Relaxed structures: AlInGa6Sb8

Biaxial strain was applied to AlInGa6Sb8 in the (110) plane. Positive strain is tensile. The atoms and the rest of the lattice relaxed, so that the only stress is the imposed one.

AlInGa6Sb8 (F-43m), +1% biaxial strain in the (110) plane, relaxed in r2SCAN (VASP):
{"group": "Imm2", "cell": {"a": 8.713, "b": 8.848, "c": 12.514}, "sites": [["Al", "2a", 0, 0, 0.5006], ["Ga", "2b", 0, 0.5, 0.0001], ["Ga", "2b", 0, 0.5, 0.5003], ["Ga", "8e", 0.2497, 0.25, 0.7505], ["In", "2a", 0, 0, 0.0013], ["Sb", "4c", 0.2421, 0.5, 0.3704], ["Sb", "4c", 0.2496, 0.5, 0.8742], ["Sb", "4d", 0, 0.2507, 0.6246], ["Sb", "4d", 0, 0.2586, 0.1288]]}

AlInGa6Sb8 (F-43m), +1% biaxial strain in the (110) plane, relaxed in PBE (VASP):
{"group": "Imm2", "cell": {"a": 8.819, "b": 8.959, "c": 12.67}, "sites": [["Al", "2a", 0, 0, 0.5007], ["Ga", "2b", 0, 0.5, 0.0001], ["Ga", "2b", 0, 0.5, 0.5005], ["Ga", "8e", 0.2498, 0.2501, 0.7505], ["In", "2a", 0, 0, 0.0011], ["Sb", "4c", 0.2421, 0.5, 0.3703], ["Sb", "4c", 0.2498, 0, 0.3744], ["Sb", "4d", 0, 0.2501, 0.6245], ["Sb", "4d", 0, 0.2584, 0.1285]]}

AlInGa6Sb8 (F-43m), +2% biaxial strain in the (110) plane, relaxed in r2SCAN (VASP):
{"group": "Imm2", "cell": {"a": 8.671, "b": 8.936, "c": 12.637}, "sites": [["Al", "2a", 0, 0, 0.5011], ["Ga", "2b", 0, 0.5, 0.0004], ["Ga", "2b", 0, 0.5, 0.5002], ["Ga", "8e", 0.2496, 0.2499, 0.7509], ["In", "2a", 0, 0, 0.0024], ["Sb", "4c", 0.2426, 0.5, 0.37], ["Sb", "4c", 0.2498, 0.5, 0.8738], ["Sb", "4d", 0, 0.2508, 0.6241], ["Sb", "4d", 0, 0.2587, 0.1284]]}

AlInGa6Sb8 (F-43m), +2% biaxial strain in the (110) plane, relaxed in PBE (VASP):
{"group": "Imm2", "cell": {"a": 8.778, "b": 9.048, "c": 12.795}, "sites": [["Al", "2a", 0, 0, 0.5011], ["Ga", "2b", 0, 0.5, 0.0004], ["Ga", "2b", 0, 0.5, 0.5005], ["Ga", "8e", 0.2498, 0.2499, 0.7509], ["In", "2a", 0, 0, 0.0022], ["Sb", "4c", 0.2425, 0.5, 0.37], ["Sb", "4c", 0.2496, 0, 0.374], ["Sb", "4d", 0, 0.2502, 0.624], ["Sb", "4d", 0, 0.2586, 0.1281]]}

AlInGa6Sb8 (F-43m), +3% biaxial strain in the (110) plane, relaxed in r2SCAN (VASP):
{"group": "Imm2", "cell": {"a": 8.634, "b": 9.024, "c": 12.761}, "sites": [["Al", "2a", 0, 0, 0.5016], ["Ga", "2b", 0, 0.5, 0.0005], ["Ga", "2b", 0, 0.5, 0.5002], ["Ga", "8e", 0.2495, 0.2497, 0.7512], ["In", "2a", 0, 0, 0.0036], ["Sb", "4c", 0.2431, 0.5, 0.3696], ["Sb", "4c", 0.25, 0.5, 0.8733], ["Sb", "4d", 0, 0.251, 0.6237], ["Sb", "4d", 0, 0.259, 0.128]]}

AlInGa6Sb8 (F-43m), +3% biaxial strain in the (110) plane, relaxed in PBE (VASP):
{"group": "Imm2", "cell": {"a": 8.733, "b": 9.136, "c": 12.921}, "sites": [["Al", "2a", 0, 0, 0.5016], ["Ga", "2b", 0, 0.5, 0.0008], ["Ga", "2b", 0, 0.5, 0.5006], ["Ga", "8e", 0.2496, 0.2498, 0.7513], ["In", "2a", 0, 0, 0.0032], ["Sb", "4c", 0.2429, 0.5, 0.3695], ["Sb", "4c", 0.2495, 0, 0.3737], ["Sb", "4d", 0, 0.2502, 0.6233], ["Sb", "4d", 0, 0.2586, 0.1277]]}

AlInGa6Sb8 (F-43m), +3% biaxial strain in the (110) plane, other dimensions held, relaxed in r2SCAN (VASP):
{"group": "Imm2", "cell": {"a": 8.761, "b": 9.024, "c": 12.761}, "sites": [["Al", "2a", 0, 0, 0.5011], ["Ga", "2b", 0, 0.5, 0.0003], ["Ga", "2b", 0, 0.5, 0.5002], ["Ga", "8e", 0.2498, 0.2498, 0.7508], ["In", "2a", 0, 0, 0.0022], ["Sb", "4c", 0.2426, 0.5, 0.3701], ["Sb", "4c", 0.2499, 0.5, 0.8739], ["Sb", "4d", 0, 0.2507, 0.6243], ["Sb", "4d", 0, 0.2586, 0.1282]]}

AlInGa6Sb8 (F-43m), +3% biaxial strain in the (110) plane, other dimensions held, relaxed in PBE (VASP):
{"group": "Imm2", "cell": {"a": 8.87, "b": 9.136, "c": 12.921}, "sites": [["Al", "2a", 0, 0, 0.5011], ["Ga", "2b", 0, 0.5, 0.0004], ["Ga", "2b", 0, 0.5, 0.5003], ["Ga", "8e", 0.25, 0.2498, 0.7508], ["In", "2a", 0, 0, 0.002], ["Sb", "4c", 0.2426, 0.5, 0.3702], ["Sb", "4c", 0.2495, 0, 0.3742], ["Sb", "4d", 0, 0.25, 0.6241], ["Sb", "4d", 0, 0.2583, 0.1281]]}
